Relaxed structures: InGa3Al2N6

A uniaxial stress strained InGa3Al2N6 along [010]. Positive strain is tensile. Indices refer to the conventional cell of the ordered crystal (Cm). The atoms and the rest of the lattice relaxed, so that the only stress is the imposed one.

InGa3Al2N6 (Cm), relaxed in r2SCAN:
{"group": "Cm", "cell": {"a": 11.845, "b": 3.208, "c": 7.644, "beta": 104.98}, "sites": [["Al", "2a", 0.1071, 0.5, 0.7195], ["Al", "2a", 0.3919, 0.5, 0.7706], ["Ga", "2a", 0.0528, 0.5, 0.1084], ["Ga", "2a", 0.2209, 0, 0.4537], ["Ga", "2a", 0.4474, 0.5, 0.3976], ["In", "2a", 0.2787, 0, 0.0545], ["N", "2a", 0.0178, 0, 0.655], ["N", "2a", 0.0695, 0, 0.264], ["N", "2a", 0.1655, 0.5, 0.9694], ["N", "2a", 0.2365, 0.5, 0.6078], ["N", "2a", 0.3518, 0, 0.3396], ["N", "2a", 0.41, 0, 0.9099]]}

InGa3Al2N6 (Cm), relaxed in PBE:
{"group": "Cm", "cell": {"a": 11.962, "b": 3.24, "c": 7.717, "beta": 105.02}, "sites": [["Al", "2a", 0.107, 0.5, 0.7196], ["Al", "2a", 0.3919, 0.5, 0.7707], ["Ga", "2a", 0.0529, 0.5, 0.1084], ["Ga", "2a", 0.221, 0, 0.454], ["Ga", "2a", 0.4473, 0.5, 0.3976], ["In", "2a", 0.2787, 0, 0.0538], ["N", "2a", 0.0178, 0, 0.6556], ["N", "2a", 0.0694, 0, 0.2641], ["N", "2a", 0.1657, 0.5, 0.9692], ["N", "2a", 0.2365, 0.5, 0.6086], ["N", "2a", 0.3515, 0, 0.3391], ["N", "2a", 0.4101, 0, 0.9093]]}

InGa3Al2N6 (Cm), -1% uniaxial strain along [010], relaxed in r2SCAN:
{"group": "Cm", "cell": {"a": 11.869, "b": 3.176, "c": 7.663, "beta": 104.9}, "sites": [["Al", "2a", 0.1073, 0.5, 0.7196], ["Al", "2a", 0.3919, 0.5, 0.7703], ["Ga", "2a", 0.0529, 0.5, 0.108], ["Ga", "2a", 0.2208, 0, 0.4533], ["Ga", "2a", 0.4477, 0.5, 0.3977], ["In", "2a", 0.2792, 0, 0.0548], ["N", "2a", 0.0172, 0, 0.6543], ["N", "2a", 0.0697, 0, 0.2649], ["N", "2a", 0.1649, 0.5, 0.9687], ["N", "2a", 0.2367, 0.5, 0.6087], ["N", "2a", 0.3511, 0, 0.3389], ["N", "2a", 0.4103, 0, 0.9109]]}

InGa3Al2N6 (Cm), -1% uniaxial strain along [010], relaxed in PBE:
{"group": "Cm", "cell": {"a": 11.986, "b": 3.207, "c": 7.736, "beta": 104.94}, "sites": [["Al", "2a", 0.1073, 0.5, 0.7197], ["Al", "2a", 0.3919, 0.5, 0.7704], ["Ga", "2a", 0.053, 0.5, 0.1081], ["Ga", "2a", 0.2209, 0, 0.4536], ["Ga", "2a", 0.4476, 0.5, 0.3977], ["In", "2a", 0.2792, 0, 0.054], ["N", "2a", 0.0173, 0, 0.6549], ["N", "2a", 0.0697, 0, 0.265], ["N", "2a", 0.1651, 0.5, 0.9685], ["N", "2a", 0.2367, 0.5, 0.6095], ["N", "2a", 0.3509, 0, 0.3384], ["N", "2a", 0.4103, 0, 0.9103]]}

InGa3Al2N6 (Cm), +1% uniaxial strain along [010], relaxed in r2SCAN:
{"group": "Cm", "cell": {"a": 11.82, "b": 3.24, "c": 7.625, "beta": 105.06}, "sites": [["Al", "2a", 0.1069, 0.5, 0.7194], ["Al", "2a", 0.3919, 0.5, 0.7708], ["Ga", "2a", 0.0528, 0.5, 0.1087], ["Ga", "2a", 0.2209, 0, 0.4541], ["Ga", "2a", 0.4472, 0.5, 0.3975], ["In", "2a", 0.2782, 0, 0.0542], ["N", "2a", 0.0184, 0, 0.6558], ["N", "2a", 0.0693, 0, 0.2632], ["N", "2a", 0.1662, 0.5, 0.9701], ["N", "2a", 0.2362, 0.5, 0.607], ["N", "2a", 0.3524, 0, 0.3404], ["N", "2a", 0.4098, 0, 0.9088]]}

InGa3Al2N6 (Cm), +1% uniaxial strain along [010], relaxed in PBE:
{"group": "Cm", "cell": {"a": 11.937, "b": 3.272, "c": 7.698, "beta": 105.09}, "sites": [["Al", "2a", 0.1068, 0.5, 0.7195], ["Al", "2a", 0.3919, 0.5, 0.7709], ["Ga", "2a", 0.0529, 0.5, 0.1086], ["Ga", "2a", 0.221, 0, 0.4544], ["Ga", "2a", 0.4471, 0.5, 0.3976], ["In", "2a", 0.2783, 0, 0.0535], ["N", "2a", 0.0184, 0, 0.6564], ["N", "2a", 0.0692, 0, 0.2633], ["N", "2a", 0.1664, 0.5, 0.9699], ["N", "2a", 0.2362, 0.5, 0.6078], ["N", "2a", 0.3521, 0, 0.3398], ["N", "2a", 0.4098, 0, 0.9083]]}

InGa3Al2N6 (Cm), +2% uniaxial strain along [010], relaxed in r2SCAN:
{"group": "Cm", "cell": {"a": 11.795, "b": 3.272, "c": 7.605, "beta": 105.14}, "sites": [["Al", "2a", 0.1066, 0.5, 0.7193], ["Al", "2a", 0.3919, 0.5, 0.7711], ["Ga", "2a", 0.0527, 0.5, 0.109], ["Ga", "2a", 0.221, 0, 0.4545], ["Ga", "2a", 0.447, 0.5, 0.3974], ["In", "2a", 0.2777, 0, 0.054], ["N", "2a", 0.0189, 0, 0.6566], ["N", "2a", 0.069, 0, 0.2623], ["N", "2a", 0.1668, 0.5, 0.9709], ["N", "2a", 0.2359, 0.5, 0.6061], ["N", "2a", 0.353, 0, 0.3411], ["N", "2a", 0.4095, 0, 0.9078]]}

InGa3Al2N6 (Cm), +2% uniaxial strain along [010], relaxed in PBE:
{"group": "Cm", "cell": {"a": 11.912, "b": 3.304, "c": 7.679, "beta": 105.17}, "sites": [["Al", "2a", 0.1066, 0.5, 0.7195], ["Al", "2a", 0.3918, 0.5, 0.7711], ["Ga", "2a", 0.0528, 0.5, 0.1089], ["Ga", "2a", 0.221, 0, 0.4547], ["Ga", "2a", 0.447, 0.5, 0.3975], ["In", "2a", 0.2778, 0, 0.0533], ["N", "2a", 0.0189, 0, 0.6572], ["N", "2a", 0.069, 0, 0.2624], ["N", "2a", 0.167, 0.5, 0.9707], ["N", "2a", 0.2359, 0.5, 0.6069], ["N", "2a", 0.3528, 0, 0.3405], ["N", "2a", 0.4095, 0, 0.9072]]}

InGa3Al2N6 (Cm), +2% uniaxial strain along [010], other dimensions held, relaxed in r2SCAN:
{"group": "Cm", "cell": {"a": 11.845, "b": 3.272, "c": 7.644, "beta": 104.98}, "sites": [["Al", "2a", 0.1067, 0.5, 0.7195], ["Al", "2a", 0.3918, 0.5, 0.7711], ["Ga", "2a", 0.0526, 0.5, 0.1087], ["Ga", "2a", 0.221, 0, 0.4543], ["Ga", "2a", 0.4471, 0.5, 0.3976], ["In", "2a", 0.2777, 0, 0.0542], ["N", "2a", 0.0186, 0, 0.6561], ["N", "2a", 0.0693, 0, 0.2627], ["N", "2a", 0.1665, 0.5, 0.9704], ["N", "2a", 0.2361, 0.5, 0.6065], ["N", "2a", 0.3528, 0, 0.3405], ["N", "2a", 0.4096, 0, 0.9085]]}

InGa3Al2N6 (Cm), +2% uniaxial strain along [010], other dimensions held, relaxed in PBE:
{"group": "Cm", "cell": {"a": 11.962, "b": 3.304, "c": 7.717, "beta": 105.02}, "sites": [["Al", "2a", 0.1067, 0.5, 0.7196], ["Al", "2a", 0.3918, 0.5, 0.7711], ["Ga", "2a", 0.0527, 0.5, 0.1086], ["Ga", "2a", 0.2211, 0, 0.4545], ["Ga", "2a", 0.4471, 0.5, 0.3977], ["In", "2a", 0.2777, 0, 0.0535], ["N", "2a", 0.0186, 0, 0.6568], ["N", "2a", 0.0692, 0, 0.2628], ["N", "2a", 0.1667, 0.5, 0.9702], ["N", "2a", 0.2361, 0.5, 0.6073], ["N", "2a", 0.3526, 0, 0.34], ["N", "2a", 0.4096, 0, 0.9078]]}
